Relaxed structures: AgNiTe2

In AgNiTe2, every Ag atom was replaced by Li or Au. Each began in the structure of AgNiTe2, and the atoms and the lattice relaxed within its symmetry.

AgNiTe2 (R-3m), relaxed in AM05 (VASP):
{"group": "R-3m", "cell": {"a": 3.721, "c": 20.704}, "sites": [["Ag", "3a", 0, 0, 0], ["Ni", "3b", 0, 0, 0.5], ["Te", "6c", 0, 0, 0.2355]]}

LiNiTe2 (R-3m), relaxed in PBEsol (our DFT code) (doubtful: two programs disagree under PBEsol):
{"group": "R-3m", "cell": {"a": 3.738, "c": 20.575}, "sites": [["Li", "3a", 0, 0, 0], ["Ni", "3b", 0, 0, 0.5], ["Te", "6c", 0, 0, 0.2353]]}

LiNiTe2 (R-3m), relaxed in AM05 (VASP):
{"group": "R-3m", "cell": {"a": 3.738, "c": 20.708}, "sites": [["Li", "3a", 0, 0, 0], ["Ni", "3b", 0, 0, 0.5], ["Te", "6c", 0, 0, 0.2347]]}

LiNiTe2 (R-3m), relaxed in r2SCAN+rVV10 (our DFT code):
{"group": "R-3m", "cell": {"a": 3.783, "c": 20.487}, "sites": [["Li", "3a", 0, 0, 0], ["Ni", "3b", 0, 0, 0.5], ["Te", "6c", 0, 0, 0.2363]]}

AuNiTe2 (R-3m), relaxed in PBEsol (our DFT code):
{"group": "R-3m", "cell": {"a": 3.78, "c": 19.848}, "sites": [["Au", "3a", 0, 0, 0], ["Ni", "3b", 0, 0, 0.5], ["Te", "6c", 0, 0, 0.2373]]}

AuNiTe2 (R-3m), relaxed in AM05 (VASP):
{"group": "R-3m", "cell": {"a": 3.769, "c": 19.887}, "sites": [["Au", "3a", 0, 0, 0], ["Ni", "3b", 0, 0, 0.5], ["Te", "6c", 0, 0, 0.2372]]}

AuNiTe2 (R-3m), relaxed in r2SCAN+rVV10 (our DFT code):
{"group": "R-3m", "cell": {"a": 3.825, "c": 19.779}, "sites": [["Au", "3a", 0, 0, 0], ["Ni", "3b", 0, 0, 0.5], ["Te", "6c", 0, 0, 0.2374]]}

AuNiTe2 (R-3m), held on the lattice of AgNiTe2, relaxed in r2SCAN (our DFT code):
{"group": "R-3m", "cell": {"a": 3.815, "c": 20.666}, "sites": [["Au", "3a", 0, 0, 0], ["Ni", "3b", 0, 0, 0.5], ["Te", "6c", 0, 0, 0.2365]]}

AuNiTe2 (R-3m), held on the lattice of AgNiTe2, relaxed in PBEsol (our DFT code):
{"group": "R-3m", "cell": {"a": 3.732, "c": 20.606}, "sites": [["Au", "3a", 0, 0, 0], ["Ni", "3b", 0, 0, 0.5], ["Te", "6c", 0, 0, 0.237]]}

AuNiTe2 (R-3m), held on the lattice of AgNiTe2, relaxed in AM05 (VASP):
{"group": "R-3m", "cell": {"a": 3.72, "c": 20.707}, "sites": [["Au", "3a", 0, 0, 0], ["Ni", "3b", 0, 0, 0.5], ["Te", "6c", 0, 0, 0.2369]]}

AuNiTe2 (R-3m), held on the lattice of AgNiTe2, relaxed in r2SCAN+rVV10 (our DFT code):
{"group": "R-3m", "cell": {"a": 3.793, "c": 20.527}, "sites": [["Au", "3a", 0, 0, 0], ["Ni", "3b", 0, 0, 0.5], ["Te", "6c", 0, 0, 0.237]]}
